Relaxed structures: NbWSSe3

In NbWSSe3, every W atom was replaced by Mo, Sn or Re. Each began in the structure of NbWSSe3, and the atoms and the lattice relaxed within its symmetry.

NbMoSSe3 (P3m1), relaxed in rVV10:
{"group": "P3m1", "cell": {"a": 3.4, "c": 12.83}, "sites": [["Mo", "1b", "1/3", "2/3", 0.2533], ["Nb", "1c", "2/3", "1/3", 0.741], ["S", "1b", "1/3", "2/3", 0.6213], ["Se", "1b", "1/3", "2/3", 0.8778], ["Se", "1c", "2/3", "1/3", 0.1231], ["Se", "1c", "2/3", "1/3", 0.3834]]}

NbMoSSe3 (P3m1), relaxed in HSE06+D3(BJ):
{"group": "P3m1", "cell": {"a": 3.282, "c": 12.233}, "sites": [["Mo", "1b", "1/3", "2/3", 0.2526], ["Nb", "1c", "2/3", "1/3", 0.7421], ["S", "1b", "1/3", "2/3", 0.6174], ["Se", "1b", "1/3", "2/3", 0.8826], ["Se", "1c", "2/3", "1/3", 0.119], ["Se", "1c", "2/3", "1/3", 0.3863]]}

NbSnSSe3 (P3m1), relaxed in r2SCAN+D3(BJ):
{"group": "P3m1", "cell": {"a": 3.565, "c": 12.511}, "sites": [["Nb", "1c", "2/3", "1/3", 0.7396], ["S", "1b", "1/3", "2/3", 0.625], ["Se", "1b", "1/3", "2/3", 0.8727], ["Se", "1c", "2/3", "1/3", 0.1148], ["Se", "1c", "2/3", "1/3", 0.3937], ["Sn", "1b", "1/3", "2/3", 0.2542]]}

NbSnSSe3 (P3m1), relaxed in HSE06+D3(BJ):
{"group": "P3m1", "cell": {"a": 3.505, "c": 12.035}, "sites": [["Nb", "1c", "2/3", "1/3", 0.7404], ["S", "1b", "1/3", "2/3", 0.6212], ["Se", "1b", "1/3", "2/3", 0.8779], ["Se", "1c", "2/3", "1/3", 0.109], ["Se", "1c", "2/3", "1/3", 0.3979], ["Sn", "1b", "1/3", "2/3", 0.2535]]}

NbReSSe3 (P3m1), spin-polarized, unstable to distortion according to a learned potential, relaxed in r2SCAN+D3(BJ):
{"group": "P3m1", "cell": {"a": 3.382, "c": 12.333}, "sites": [["Nb", "1c", "2/3", "1/3", 0.7413], ["Re", "1b", "1/3", "2/3", 0.2534], ["S", "1b", "1/3", "2/3", 0.6187], ["Se", "1b", "1/3", "2/3", 0.8796], ["Se", "1c", "2/3", "1/3", 0.1254], ["Se", "1c", "2/3", "1/3", 0.3815]]}

NbReSSe3 (P3m1), spin-polarized, unstable to distortion according to a learned potential, relaxed in rVV10:
{"group": "P3m1", "cell": {"a": 3.434, "c": 12.413}, "sites": [["Nb", "1c", "2/3", "1/3", 0.741], ["Re", "1b", "1/3", "2/3", 0.2534], ["S", "1b", "1/3", "2/3", 0.6179], ["Se", "1b", "1/3", "2/3", 0.8808], ["Se", "1c", "2/3", "1/3", 0.1236], ["Se", "1c", "2/3", "1/3", 0.3832]]}

NbReSSe3 (P3m1), spin-polarized, unstable to distortion according to a learned potential, relaxed in HSE06+D3(BJ):
{"group": "P3m1", "cell": {"a": 3.309, "c": 11.896}, "sites": [["Nb", "1c", "2/3", "1/3", 0.7417], ["Re", "1b", "1/3", "2/3", 0.2531], ["S", "1b", "1/3", "2/3", 0.6139], ["Se", "1b", "1/3", "2/3", 0.885], ["Se", "1c", "2/3", "1/3", 0.1192], ["Se", "1c", "2/3", "1/3", 0.3871]]}
